Crystal record: TiTa2NbGe4 (I-4m2)

This crystal was built from TiTa2NbC4 (I-4m2; itself made from TaC by substitution) by replacing C by Ge.

Structure relaxed by r2SCAN in our DFT code. Also run on that structure: LDA (VASP). Relaxed separately: PBEsol (our DFT code) and the machine-learned potential PET-OMAD-S.

Computing times, on virtual CPUs of a shared Intel Xeon (Granite Rapids) server
Method | k-points | One run
r2SCAN (our DFT code) | 10×10×10 | 4.2 min on 2 CPUs
r2SCAN (VASP) | 10×10×10 | not given
PBEsol (our DFT code) | 10×10×10 | 3.2 min on 1 CPU
LDA (VASP) | 10×10×10 | not given
r2SCAN+SOC (our DFT code) | 10×10×10 | 14 min on 2 CPUs
PET-OMAD-S | n/a | under 1 s on 1 CPU
One run is the wall time to compute the 8-atom cell from scratch, at fixed geometry with those k-points, plus any analysis of its bands, orbitals and charges, which differs between methods.

A machine-learned potential finds that this structure, once disturbed, distorts and gains at least 148 meV per atom. The density of states is a broadened average over interpolated bands, and can be 20% or more from the value at the Fermi level itself.

data_TiTa2NbGe4
_symmetry_space_group_name_H-M 'I-4m2'
_symmetry_Int_Tables_number 119
_cell_length_a 5.218
_cell_length_b 5.218
_cell_length_c 10.438
_cell_angle_alpha 90
_cell_angle_beta 90
_cell_angle_gamma 90
loop_
_atom_site_label
_atom_site_fract_x
_atom_site_fract_y
_atom_site_fract_z
Ge1 0 0 0.2527
Ge2 0 0.5 0.0005
Ti1 0 0 0.5
Nb1 0.5 0 0.25
Ta1 0 0 0
Ta2 0 0.5 0.25

Property | Method and value
Formation energy (eV/atom) | r2SCAN gives −0.152, PBEsol gives −0.161, PET-OMAD-S gives −0.202
Volume per atom (Å³) | r2SCAN gives 17.76, PBEsol gives 17.38, PET-OMAD-S gives 17.37
Bulk modulus (GPa) | PBEsol gives 152
Density of states at E_F (states/eV per atom) | r2SCAN gives 0.60, PBEsol gives 0.66, LDA gives 0.69
Shear modulus (GPa) | PBEsol gives 60
Debye temperature from elasticity (K) | PBEsol gives 324

It has no band gap in r2SCAN, and the states at the Fermi level are mainly Ta d, Nb d and Ti d.

At 0 K, PBEsol finds no imaginary vibration at the zone centre, though PET-OMAD-S finds it unstable, with imaginary vibration at the zone centre (down to 104i cm⁻¹).